Computed properties of Sr2SnP2 (Cmc21)

This crystal was built from Sr2ZnSb2 (Cmc21) by replacing Zn by Sn, then replacing Sb by P.

The geometry is from HSE06 (VASP, 450 eV cutoff) under symmetry constraints. Single-point runs followed with LAK (VASP). Values from r2SCAN (VASP) and the machine-learned potential PET-OMat-S follow a separate relaxation.

Computing times, on virtual CPUs of a shared Intel Xeon server
Method | k-points | One run
HSE06 (VASP) | 3×2×3 | not given
r2SCAN (VASP) | 5×3×5 | not given
LAK (VASP) | 5×3×5 | not given
TASK (GPAW) | 5×3×5 | 8.4 min on 2 CPUs
SOGGA11-X (VASP) | 3×2×3 | not given
PET-OMat-S | n/a | under 1 s on 1 CPU
One run is the wall time to compute the 10-atom cell from scratch, at fixed geometry with those k-points, plus any analysis of its bands, orbitals and charges, which differs between methods. Semilocal runs correct the energies, forces and stresses of HSE06 (VASP) for a coarse k-mesh, and a single run's time leaves them out.

The formation energy's elemental references include orthorhombic P. The HSE06 k-mesh is coarse, which can put its gap about 0.1 eV off.

Property | Method and value
Band gap (eV) | HSE06 gives 1.08, r2SCAN gives 0.77, LAK gives 1.03
Formation energy (eV/atom) | HSE06 gives −0.877, r2SCAN gives −0.966, PET-OMat-S gives −0.823
Volume per atom (Å³) | HSE06 gives 27.55, r2SCAN gives 27.70, PET-OMat-S gives 28.09
Harmonic-mean electron mass (m_e) | r2SCAN gives 0.315
Harmonic-mean hole mass (m_e) | r2SCAN gives 0.37, LAK gives 0.45

In HSE06 the gap is indirect. SOGGA11-X typically makes a semiconductor's gap 1.6 eV too wide. The hybrid SOGGA11-X in the program VASP disagrees on the band gap, giving 2.49 eV. PBEsol in the program VASP disagrees on the band gap, giving 0.41 eV.

At 0 K, PET-OMat-S finds it unstable against strain.

data_Sr2SnP2
_symmetry_space_group_name_H-M 'Cmc21'
_symmetry_Int_Tables_number 36
_cell_length_a 4.033
_cell_length_b 20.443
_cell_length_c 6.684
_cell_angle_alpha 90
_cell_angle_beta 90
_cell_angle_gamma 90
loop_
_atom_site_label
_atom_site_fract_x
_atom_site_fract_y
_atom_site_fract_z
Sn1 0 0.6136 0.3247
Sr1 0 0.0277 0.0015
Sr2 0 0.1946 0.7332
P1 0 0.1909 0.2539
P2 0 0.418 0.197